Crystal record: LiErTa (P63/mmc)

LiErTa was modelled from LiScTa (P63/mmc; itself made from Ti2Ga by substitution) by replacing Sc by Er.

How was it computed?
Our DFT code relaxed the cell in PBE, with our DFT code's soft PAW datasets, plane waves to 420 eV, Gaussian smearing of 0.1 eV. That geometry also served for LDA+U (VASP; U = 6 eV on Er f). A copy was also relaxed with the machine-learned potential PET-OMat-S.

Computing times, on virtual CPUs of a shared Intel Xeon (Granite Rapids) server
Method | k-points | One run
PBE (our DFT code) | 10×10×8 | 2.4 min on 2 CPUs
LDA+U (VASP) | 10×10×8 | not given
r2SCAN (our DFT code) | 10×10×8 | 2.8 min on 2 CPUs
PET-OMat-S | n/a | under 1 s on 1 CPU
One run is the wall time to compute the 6-atom cell from scratch, at fixed geometry with those k-points, plus any analysis of its bands, orbitals and charges, which differs between methods.

A machine-learned potential finds that this structure, once disturbed, distorts and gains at least 22 meV per atom. PBE: Without U the 4f levels lie too near the Fermi level. LDA+U: An open 4f shell can settle in one of several states. Bulk LiErTa was computed with parallel spins. At its relaxed geometry under PBE, the lower of two antiparallel starts ends within 15 meV per magnetic atom, so the true order is left open.

Where are the atoms?
The crystal is hexagonal (P63/mmc). Its primitive cell in POSCAR format:
LiErTa
1.0
5.1681 0 0
-2.584 4.4757 0
0 0 5.457
Li Er Ta
2 2 2
Direct
0.6667 0.3333 0.75
0.3333 0.6667 0.25
0.6667 0.3333 0.25
0.3333 0.6667 0.75
0 0 0
0 0 0.5

What does the calculation predict?
Formation energy (eV/atom): PBE gives 0.462, PET-OMat-S gives 0.431
Spin moment per atom (μB): PBE gives 0.83, LDA+U gives 0.86
Volume per atom (Å³): PBE gives 21.04, PET-OMat-S gives 20.38
Bulk modulus (GPa): PET-OMat-S gives 66

It has no band gap in PBE, and the states at the Fermi level are mainly Er f and Ta d.

What is known of its stability?
At 0 K, PET-OMat-S finds it unstable, with imaginary vibration in a supercell of 48 atoms (down to 56i cm⁻¹). In PBE it is unstable against its elements.